Relaxed structures: Pt3Cu5

In Pt3Cu5, one Pt atom in 12 was replaced by Co, Ni or Ga. All runs used one cell of 32 atoms, in which the atoms and the lattice relaxed.

Pt3Cu5 (R-3m), relaxed in PBEsol:
{"group": "R-3m", "cell": {"a": 5.334, "c": 12.633}, "sites": [["Cu", "3a", 0, 0, 0], ["Cu", "3b", 0, 0, 0.5], ["Cu", "9e", 0, 0.5, 0], ["Pt", "9d", 0, 0.5, 0.5]]}

Co substituting for Pt in Pt3Cu5 (R-3m), 1 in 12, spin-polarized, relaxed in r2SCAN:
{"group": "C2/m", "cell": {"a": 10.498, "b": 10.795, "c": 7.366, "beta": 91.4}, "sites": [["Co", "2b", 0, 0.5, 0], ["Cu", "2c", 0, 0, 0.5], ["Cu", "2d", 0, 0.5, 0.5], ["Cu", "4e", 0.25, 0.25, 0], ["Cu", "4g", 0, 0.2483, 0], ["Cu", "4h", 0, 0.2527, 0.5], ["Cu", "4i", 0.2481, 0.5, 0.5025], ["Cu", "4i", 0.249, 0.5, 0.0029], ["Cu", "8j", 0.126, 0.3772, 0.2451], ["Cu", "8j", 0.1267, 0.1247, 0.2496], ["Pt", "2a", 0, 0, 0], ["Pt", "4f", 0.25, 0.25, 0.5], ["Pt", "8j", 0.121, 0.3758, 0.7585], ["Pt", "8j", 0.1241, 0.1251, 0.7488]]}

Co substituting for Pt in Pt3Cu5 (R-3m), 1 in 12, spin-polarized, relaxed in PBEsol:
{"group": "C2/m", "cell": {"a": 10.422, "b": 10.681, "c": 7.369, "beta": 91.25}, "sites": [["Co", "2b", 0, 0.5, 0], ["Cu", "2c", 0, 0, 0.5], ["Cu", "2d", 0, 0.5, 0.5], ["Cu", "4e", 0.25, 0.25, 0], ["Cu", "4g", 0, 0.2505, 0], ["Cu", "4h", 0, 0.2525, 0.5], ["Cu", "4i", 0.2472, 0.5, 0.0038], ["Cu", "4i", 0.2486, 0.5, 0.5023], ["Cu", "8j", 0.1256, 0.3775, 0.2454], ["Cu", "8j", 0.1268, 0.125, 0.2491], ["Pt", "2a", 0, 0, 0], ["Pt", "4f", 0.25, 0.25, 0.5], ["Pt", "8j", 0.1208, 0.3762, 0.7581], ["Pt", "8j", 0.1242, 0.1253, 0.7491]]}

Ni substituting for Pt in Pt3Cu5 (R-3m), 1 in 12, relaxed in r2SCAN:
{"group": "C2/m", "cell": {"a": 10.459, "b": 10.736, "c": 7.407, "beta": 91.48}, "sites": [["Cu", "2c", 0, 0, 0.5], ["Cu", "2d", 0, 0.5, 0.5], ["Cu", "4e", 0.25, 0.25, 0], ["Cu", "4g", 0, 0.2511, 0], ["Cu", "4h", 0, 0.2522, 0.5], ["Cu", "4i", 0.2466, 0.5, 0.0034], ["Cu", "4i", 0.2487, 0.5, 0.5019], ["Cu", "8j", 0.1251, 0.3779, 0.2447], ["Cu", "8j", 0.1266, 0.1251, 0.2489], ["Ni", "2b", 0, 0.5, 0], ["Pt", "2a", 0, 0, 0], ["Pt", "4f", 0.25, 0.25, 0.5], ["Pt", "8j", 0.1211, 0.3764, 0.7572], ["Pt", "8j", 0.1245, 0.1253, 0.7496]]}

Ni substituting for Pt in Pt3Cu5 (R-3m), 1 in 12, relaxed in PBEsol:
{"group": "C2/m", "cell": {"a": 10.414, "b": 10.667, "c": 7.376, "beta": 91.36}, "sites": [["Cu", "2c", 0, 0, 0.5], ["Cu", "2d", 0, 0.5, 0.5], ["Cu", "4e", 0.25, 0.25, 0], ["Cu", "4g", 0, 0.2512, 0], ["Cu", "4h", 0, 0.252, 0.5], ["Cu", "4i", 0.2467, 0.5, 0.003], ["Cu", "4i", 0.2487, 0.5, 0.5017], ["Cu", "8j", 0.125, 0.3776, 0.245], ["Cu", "8j", 0.1264, 0.1251, 0.249], ["Ni", "2b", 0, 0.5, 0], ["Pt", "2a", 0, 0, 0], ["Pt", "4f", 0.25, 0.25, 0.5], ["Pt", "8j", 0.1215, 0.3764, 0.7566], ["Pt", "8j", 0.1246, 0.1253, 0.7497]]}

Ga substituting for Pt in Pt3Cu5 (R-3m), 1 in 12, relaxed in r2SCAN:
{"group": "C2/m", "cell": {"a": 10.494, "b": 10.858, "c": 7.368, "beta": 91.34}, "sites": [["Cu", "2c", 0, 0, 0.5], ["Cu", "2d", 0, 0.5, 0.5], ["Cu", "4e", 0.25, 0.25, 0], ["Cu", "4g", 0, 0.2445, 0], ["Cu", "4h", 0, 0.2517, 0.5], ["Cu", "4i", 0.2482, 0.5, 0.5037], ["Cu", "4i", 0.2496, 0, 0.9964], ["Cu", "8j", 0.127, 0.1243, 0.25], ["Cu", "8j", 0.1271, 0.3758, 0.2478], ["Ga", "2b", 0, 0.5, 0], ["Pt", "2a", 0, 0, 0], ["Pt", "4f", 0.25, 0.25, 0.5], ["Pt", "8j", 0.1199, 0.375, 0.7592], ["Pt", "8j", 0.1242, 0.1246, 0.7482]]}

Ga substituting for Pt in Pt3Cu5 (R-3m), 1 in 12, relaxed in PBEsol:
{"group": "C2/m", "cell": {"a": 10.452, "b": 10.781, "c": 7.34, "beta": 91.22}, "sites": [["Cu", "2c", 0, 0, 0.5], ["Cu", "2d", 0, 0.5, 0.5], ["Cu", "4e", 0.25, 0.25, 0], ["Cu", "4g", 0, 0.245, 0], ["Cu", "4h", 0, 0.2514, 0.5], ["Cu", "4i", 0.2483, 0.5, 0.5032], ["Cu", "4i", 0.2496, 0, 0.997], ["Cu", "8j", 0.1267, 0.3756, 0.2478], ["Cu", "8j", 0.1267, 0.1244, 0.2501], ["Ga", "2b", 0, 0.5, 0], ["Pt", "2a", 0, 0, 0], ["Pt", "4f", 0.25, 0.25, 0.5], ["Pt", "8j", 0.1205, 0.3749, 0.7582], ["Pt", "8j", 0.1244, 0.1246, 0.7484]]}
